Relaxed structures: Nb4W5Mo

The amount of Ta in Nb4W5Mo was varied, by putting it in place of one Nb atom (site 1 of 2) in cells of 40, 20 and 10 atoms. In each cell the atoms and the lattice relaxed.

Nb4W5Mo (P4/mmm), relaxed in LAK (VASP):
{"group": "P4/mmm", "cell": {"a": 3.252, "c": 16.32}, "sites": [["Mo", "1b", 0, 0, 0.5], ["Nb", "2g", 0, 0, 0.1008], ["Nb", "2g", 0, 0, 0.302], ["W", "1c", 0.5, 0.5, 0], ["W", "2h", 0.5, 0.5, 0.2022], ["W", "2h", 0.5, 0.5, 0.4043]]}

Nb4W5Mo (P4/mmm), relaxed in HSE06 (our DFT code):
{"group": "P4/mmm", "cell": {"a": 3.2, "c": 16.054}, "sites": [["Mo", "1b", 0, 0, 0.5], ["Nb", "2g", 0, 0, 0.1008], ["Nb", "2g", 0, 0, 0.3016], ["W", "1c", 0.5, 0.5, 0], ["W", "2h", 0.5, 0.5, 0.202], ["W", "2h", 0.5, 0.5, 0.4039]]}

Nb4W5Mo (P4/mmm), relaxed in HSE12 (our DFT code):
{"group": "P4/mmm", "cell": {"a": 3.197, "c": 16.046}, "sites": [["Mo", "1b", 0, 0, 0.5], ["Nb", "2g", 0, 0, 0.1008], ["Nb", "2g", 0, 0, 0.3016], ["W", "1c", 0.5, 0.5, 0], ["W", "2h", 0.5, 0.5, 0.202], ["W", "2h", 0.5, 0.5, 0.404]]}

Ta substituting for Nb (site 1 of 2) in Nb4W5Mo (P4/mmm), 6.25% Ta, relaxed in r2SCAN (our DFT code):
{"group": "I4mm", "cell": {"a": 6.421, "c": 32.202}, "sites": [["Mo", "2a", 0, 0, 0.25], ["Mo", "2a", 0, 0, 0.75], ["Mo", "4b", 0, 0.5, 0.25], ["Nb", "2a", 0, 0, 0.1507], ["Nb", "2a", 0, 0, 0.3491], ["Nb", "2a", 0, 0, 0.4495], ["Nb", "2a", 0, 0, 0.5504], ["Nb", "2a", 0, 0, 0.6509], ["Nb", "2a", 0, 0, 0.8491], ["Nb", "2a", 0, 0, 0.9498], ["Nb", "4b", 0, 0.5, 0.0504], ["Nb", "4b", 0, 0.5, 0.1509], ["Nb", "4b", 0, 0.5, 0.3491], ["Nb", "4b", 0, 0.5, 0.4496], ["Ta", "2a", 0, 0, 0.0504], ["W", "8c", 0.2498, 0.2498, 0.601], ["W", "8c", 0.2498, 0.2498, 0.5], ["W", "8c", 0.2499, 0.2499, 0.899], ["W", "8c", 0.2499, 0.2499, 0.2018], ["W", "8c", 0.25, 0.25, 0.2982]]}

Ta substituting for Nb (site 1 of 2) in Nb4W5Mo (P4/mmm), 6.25% Ta, relaxed in PBEsol (our DFT code):
{"group": "I4mm", "cell": {"a": 6.382, "c": 31.985}, "sites": [["Mo", "2a", 0, 0, 0.25], ["Mo", "2a", 0, 0, 0.75], ["Mo", "4b", 0, 0.5, 0.25], ["Nb", "2a", 0, 0, 0.1507], ["Nb", "2a", 0, 0, 0.3491], ["Nb", "2a", 0, 0, 0.4495], ["Nb", "2a", 0, 0, 0.5504], ["Nb", "2a", 0, 0, 0.6509], ["Nb", "2a", 0, 0, 0.8492], ["Nb", "2a", 0, 0, 0.9498], ["Nb", "4b", 0, 0.5, 0.0504], ["Nb", "4b", 0, 0.5, 0.1509], ["Nb", "4b", 0, 0.5, 0.3491], ["Nb", "4b", 0, 0.5, 0.4496], ["Ta", "2a", 0, 0, 0.0504], ["W", "8c", 0.2498, 0.2498, 0.5], ["W", "8c", 0.2498, 0.2498, 0.601], ["W", "8c", 0.2499, 0.2499, 0.899], ["W", "8c", 0.25, 0.25, 0.2017], ["W", "8c", 0.25, 0.25, 0.2983]]}

Ta substituting for Nb (site 1 of 2) in Nb4W5Mo (P4/mmm), 12.5% Ta, relaxed in r2SCAN (our DFT code):
20
Lattice="-3.2087 3.2087 0 -3.2087 -3.2087 0 3.2087 0 16.1085" pbc="T T T"
W -1.604 -1.604 -0.001
W -1.604 1.604 -0.001
Nb -3.209 0 1.622
Ta 0 0 1.623
W -1.604 -1.604 3.253
W -1.604 1.604 3.253
Nb -3.209 0 4.862
Nb 0 0 4.856
W -1.604 -1.604 6.502
W -1.604 1.604 6.502
Mo -3.209 0 8.055
Mo 0 0 8.054
W -1.604 -1.604 9.607
W -1.604 1.604 9.607
Nb -3.209 0 11.249
Nb 0 0 11.248
W -1.604 -1.604 12.857
W -1.604 1.604 12.857
Nb -3.209 0 14.49
Nb 0 0 14.483

Ta substituting for Nb (site 1 of 2) in Nb4W5Mo (P4/mmm), 12.5% Ta, relaxed in PBEsol (our DFT code):
20
Lattice="-3.1886 3.1886 0 -3.1886 -3.1886 0 3.1886 0 16.0068" pbc="T T T"
Nb -3.189 0 1.612
Ta 0 0 1.612
W -1.594 -1.594 3.233
W -1.594 1.594 3.233
Nb -3.189 0 4.831
Nb 0 0 4.826
W -1.594 -1.594 6.457
W -1.594 1.594 6.457
Mo -3.189 0 8.004
Mo 0 0 8.003
W -1.594 -1.594 9.551
W -1.594 1.594 9.551
Nb -3.189 0 11.178
Nb 0 0 11.177
W -1.594 -1.594 12.776
W -1.594 1.594 12.776
Nb -3.189 0 14.397
Nb 0 0 14.392
W 1.594 -1.594 16.004
W 1.594 1.594 16.004

Ta substituting for Nb (site 1 of 2) in Nb4W5Mo (P4/mmm), 25% Ta, relaxed in r2SCAN (our DFT code):
10
Lattice="3.2077 0 0 0 3.2077 0 0 0 16.1119" pbc="T T T"
Ta 0 0 1.623
W 1.604 1.604 3.256
Nb 0 0 4.86
W 1.604 1.604 6.503
Mo 0 0 8.056
W 1.604 1.604 9.609
Nb 0 0 11.25
W 1.604 1.604 12.858
Nb 0 0 14.491
W 1.604 1.604 16.11

Ta substituting for Nb (site 1 of 2) in Nb4W5Mo (P4/mmm), 25% Ta, relaxed in PBEsol (our DFT code):
10
Lattice="3.1887 0 0 0 3.1887 0 0 0 16.005" pbc="T T T"
Ta 0 0 1.612
W 1.594 1.594 3.236
Nb 0 0 4.829
W 1.594 1.594 6.457
Mo 0 0 8.003
W 1.594 1.594 9.549
Nb 0 0 11.176
W 1.594 1.594 12.772
Nb 0 0 14.393
W 1.594 1.594 16

Ta substituting for Nb (site 1 of 2) in Nb4W5Mo (P4/mmm), 25% Ta, relaxed in LAK (VASP):
10
Lattice="3.2512 0 0 0 3.2512 0 0 0 16.2977" pbc="T T T"
W 1.626 1.626 0.006
Ta 0 0 1.644
W 1.626 1.626 3.291
Nb 0 0 4.913
W 1.626 1.626 6.587
Mo 0 0 8.145
W 1.626 1.626 9.707
Nb 0 0 11.377
W 1.626 1.626 13.006
Nb 0 0 14.664

Ta substituting for Nb (site 1 of 2) in Nb4W5Mo (P4/mmm), 25% Ta, relaxed in HSE06 (our DFT code):
10
Lattice="3.1995 0 0 0 3.1995 0 0 0 16.0638" pbc="T T T"
Ta 0 0 1.619
W 1.6 1.6 3.255
Nb 0 0 4.846
W 1.6 1.6 6.491
Mo 0 0 8.033
W 1.6 1.6 9.576
Nb 0 0 11.217
W 1.6 1.6 12.816
Nb 0 0 14.444
W 1.6 1.6 16.054

Ta substituting for Nb (site 1 of 2) in Nb4W5Mo (P4/mmm), 25% Ta, relaxed in HSE12 (our DFT code):
10
Lattice="3.1978 0 0 0 3.1978 0 0 0 16.0531" pbc="T T T"
Ta 0 0 1.618
W 1.599 1.599 3.253
Nb 0 0 4.842
W 1.599 1.599 6.488
Mo 0 0 8.028
W 1.599 1.599 9.568
Nb 0 0 11.21
W 1.599 1.599 12.807
Nb 0 0 14.434
W 1.599 1.599 16.043
